Zr6ZnSn (Pm-3)

Zr6ZnSn was modelled from Zr6AuSn (Pm-3) by replacing Au by Zn.

How was it computed?
Structure relaxed by r2SCAN in a DFT program. Relaxed separately: the hybrid HSE06 and PBEsol.

Computing times, on virtual CPUs of a shared AMD EPYC server
Method | k-points | One run
r2SCAN | 6×6×6 | 42 s on 1 CPU
PBEsol | 6×6×6 | 19 s on 1 CPU
r2SCAN+D3(BJ)+SOC | 6×6×6 | 85 s on 1 CPU
HSE06 | 5×5×5 | 32 s on 4 CPUs
One run is the wall time to compute the 8-atom cell from scratch, at fixed geometry with those k-points, plus any analysis of its bands, orbitals and charges, which differs between methods.

The resistivity is only the part that phonons cause in a perfect, ordered crystal, by the Boltzmann equation with harmonic phonons and no thermal expansion. In tests, half of 74 compounds measured 1.1 to 2 times r2SCAN's value, or 1.2 to 2.1 times PBEsol's, in part from their defects. A quarter measured more, carbides often several times as much, and a few about a third less than was computed. With a mean free path under about 3 nm a real metal's resistivity begins to saturate. That is left out, and may be why PBEsol puts titanium's and vanadium's about 25% high. Vanadium's is 60% high in r2SCAN, which makes its coupling too strong. HSE06 tends to make a metal's bands too wide and its moments too large, so a GGA is often nearer to measurement. The density of states is a broadened average over interpolated bands, and can be 20% or more from the value at the Fermi level itself.

Where are the atoms?
The crystal is cubic, Pm-3 (No. 200), with a = 5.569 Å. Its sites are Zr 6f (0, 1/2, 0.245); Sn 1b (1/2, 1/2, 1/2); Zn 1a (0, 0, 0).

What does the calculation predict?
Formation energy (eV/atom): r2SCAN gives −0.261, HSE06 gives −0.232, PBEsol gives −0.277
Volume per atom (Å³): r2SCAN gives 21.59, HSE06 gives 21.56, PBEsol gives 20.81
Resistivity from phonons at 300 K (mean over directions), in μΩ cm: r2SCAN gives 70.5, PBEsol gives 62.5
Bulk modulus (GPa): PBEsol gives 108
Density of states at E_F (states/eV per atom): r2SCAN gives 1.06, HSE06 gives 0.77, PBEsol gives 1.11
Shear modulus (GPa): PBEsol gives 56

It has no band gap in r2SCAN, and the states at the Fermi level are mainly Zr d. It has none in HSE06 either.

What is known of its stability?
At 0 K, r2SCAN finds no imaginary vibration in a supercell of 64 atoms.